Relaxed structures: Sc2S

In Sc2S, every S atom was replaced by O, Se or Te. Each began in the structure of Sc2S, and the atoms and the lattice relaxed within its symmetry.

Sc2S (P63mc), relaxed in MS-B86bl (VASP):
{"group": "P6_3mc", "cell": {"a": 3.557, "c": 11.562}, "sites": [["S", "2b", "1/3", "2/3", 0.8663], ["Sc", "2a", 0, 0, 0.0011], ["Sc", "2b", "1/3", "2/3", 0.2323]]}

Sc2S (P63mc), relaxed in WC (SIESTA):
{"group": "P6_3mc", "cell": {"a": 3.509, "c": 11.287}, "sites": [["S", "2b", "1/3", "2/3", 0.8662], ["Sc", "2a", 0, 0, 0.4998], ["Sc", "2b", "1/3", "2/3", 0.2336]]}

Sc2O (P63mc), relaxed in r2SCAN (VASP):
{"group": "P6_3mc", "cell": {"a": 3.223, "c": 10.454}, "sites": [["O", "2b", "1/3", "2/3", 0.8671], ["Sc", "2a", 0, 0, 0.4851], ["Sc", "2b", "1/3", "2/3", 0.2474]]}

Sc2O (P63mc), relaxed in PBEsol (VASP):
{"group": "P6_3mc", "cell": {"a": 3.192, "c": 10.338}, "sites": [["O", "2b", "1/3", "2/3", 0.8668], ["Sc", "2a", 0, 0, 0.4841], ["Sc", "2b", "1/3", "2/3", 0.2486]]}

Sc2O (P63mc), relaxed in MS-B86bl (VASP):
{"group": "P6_3mc", "cell": {"a": 3.239, "c": 10.535}, "sites": [["O", "2b", "1/3", "2/3", 0.8673], ["Sc", "2a", 0, 0, 0.4861], ["Sc", "2b", "1/3", "2/3", 0.2462]]}

Sc2Se (P63mc), relaxed in r2SCAN (VASP):
{"group": "P6_3mc", "cell": {"a": 3.638, "c": 11.925}, "sites": [["Sc", "2a", 0, 0, 0.0084], ["Sc", "2b", "1/3", "2/3", 0.225], ["Se", "2b", "1/3", "2/3", 0.8663]]}

Sc2Se (P63mc), relaxed in PBEsol (VASP):
{"group": "P6_3mc", "cell": {"a": 3.598, "c": 11.716}, "sites": [["Sc", "2a", 0, 0, 0.0076], ["Sc", "2b", "1/3", "2/3", 0.2258], ["Se", "2b", "1/3", "2/3", 0.8661]]}

Sc2Se (P63mc), relaxed in MS-B86bl (VASP):
{"group": "P6_3mc", "cell": {"a": 3.647, "c": 12.035}, "sites": [["Sc", "2a", 0, 0, 0.0089], ["Sc", "2b", "1/3", "2/3", 0.2245], ["Se", "2b", "1/3", "2/3", 0.8662]]}

Sc2Te (P63mc), unstable to distortion according to a learned potential, relaxed in PBEsol (VASP):
{"group": "P6_3mc", "cell": {"a": 3.754, "c": 12.449}, "sites": [["Sc", "2a", 0, 0, 0.0177], ["Sc", "2b", "1/3", "2/3", 0.2157], ["Te", "2b", "1/3", "2/3", 0.8662]]}

Sc2Te (P63mc), unstable to distortion according to a learned potential, relaxed in MS-B86bl (VASP):
{"group": "P6_3mc", "cell": {"a": 3.801, "c": 12.781}, "sites": [["Sc", "2a", 0, 0, 0.0178], ["Sc", "2b", "1/3", "2/3", 0.2155], ["Te", "2b", "1/3", "2/3", 0.8663]]}

Sc2Te (P63mc), unstable to distortion according to a learned potential, relaxed in WC (SIESTA):
{"group": "P6_3mc", "cell": {"a": 3.755, "c": 12.525}, "sites": [["Sc", "2a", 0, 0, 0.0187], ["Sc", "2b", "1/3", "2/3", 0.2147], ["Te", "2b", "1/3", "2/3", 0.8662]]}

Sc2Se (P63mc), held on the lattice of Sc2S, relaxed in r2SCAN (VASP):
{"group": "P6_3mc", "cell": {"a": 3.542, "c": 11.478}, "sites": [["Sc", "2a", 0, 0, 0.0101], ["Sc", "2b", "1/3", "2/3", 0.2232], ["Se", "2b", "1/3", "2/3", 0.8663]]}

Sc2Se (P63mc), held on the lattice of Sc2S, relaxed in PBEsol (VASP):
{"group": "P6_3mc", "cell": {"a": 3.505, "c": 11.281}, "sites": [["Sc", "2a", 0, 0, 0.01], ["Sc", "2b", "1/3", "2/3", 0.2235], ["Se", "2b", "1/3", "2/3", 0.8662]]}

Sc2Se (P63mc), held on the lattice of Sc2S, relaxed in MS-B86bl (VASP):
{"group": "P6_3mc", "cell": {"a": 3.557, "c": 11.562}, "sites": [["Sc", "2a", 0, 0, 0.0101], ["Sc", "2b", "1/3", "2/3", 0.2231], ["Se", "2b", "1/3", "2/3", 0.8663]]}
